Magnetic moments of GdPdSn (Pnma)

The starting structure is Materials Project mp-1103503.

VASP relaxed the atoms and the lattice in PBE+U, with PBE PAW potentials (Pd, Sn_d, Gd), a 520 eV cutoff, Gaussian smearing of 0.1 eV, U = 6 eV on Gd f and 4×6×3 k-points along the computed cell's own vectors. The spins are collinear and spin–orbit coupling is left out, so no moment has an orbital part. An atom's moment is the part within a sphere round it, so the atoms' moments needn't add up to the cell's. In a test, a search of spin orders like the one below ended with antiparallel spins for three in four known antiferromagnets, and with parallel ones for seven in eight ferromagnets.

Computing times, on virtual CPUs of a shared Intel Xeon server
Method | k-points | Work | Runs | Total CPU time
PBE+U (VASP) | 4×6×3 | 1 cell of 12 atoms, relaxed | 7 | 27 h
A total includes any relaxation, mostly from another method's geometry, and further runs for band edges, spin states, other properties or references, whose cells and meshes can differ.

The PBE+U formation energy is against the pure elements, each relaxed by the same method, and has no fitted corrections. In a test on known compounds, such values lay typically 0.05 eV per atom from measured enthalpies, and over 0.18 in one case of ten. It doesn't show whether the crystal is stable against other compounds.

The crystal is orthorhombic (Pnma). Its 12-atom cell in fractional coordinates:
a, b, c = 7.344, 4.665, 8.025 Å; α, β, γ = 90°, 90°, 90°
Pd 0.7955 0.25 0.9145
Pd 0.2955 0.25 0.5855
Pd 0.2045 0.75 0.0855
Pd 0.7045 0.75 0.4145
Sn 0.6911 0.25 0.587
Sn 0.1911 0.25 0.913
Sn 0.3089 0.75 0.413
Sn 0.8089 0.75 0.087
Gd 0.5101 0.25 0.204
Gd 0.0101 0.25 0.296
Gd 0.4899 0.75 0.796
Gd 0.9899 0.75 0.704

Spin moments in μB, in the same order of atoms:
PBE+U: 0.00 0.00 0.00 0.00 0.00 0.00 0.00 0.00 6.93 −6.93 −6.93 6.93

Property | Method and value
Net spin moment of the 12-atom cell | PBE+U gives 0.00 μB
Formation energy | PBE+U gives −0.887 eV/atom
Volume | PBE+U gives 22.91 Å³ per atom

In PBE+U the state given has antiparallel spins that cancel, and no gap or one of under 0.1 eV. Its spins started with sizes of 7 μB on Gd. The crystal was first relaxed from a start with parallel spins, and two other patterns of signs were then tried at that geometry. The lower lay 4 meV per atom of Gd below the first state, so it was relaxed in its turn and is the one given. The first had parallel spins, with a net moment of 28.68 μB for this cell. So small a difference leaves the true order open. The relaxation kept the symmetry of the atoms and their starting spins. Any distortions of under 0.02 Å were then averaged out.

The measured lattice constant a is 7.254 Å (Rossi et al., 1985), while PBE+U gives 7.344 Å. The measured lattice constant b is 4.608 Å (Rossi et al., 1985), while PBE+U gives 4.665 Å. The measured lattice constant c is 7.925 Å (Rossi et al., 1985), while PBE+U gives 8.025 Å.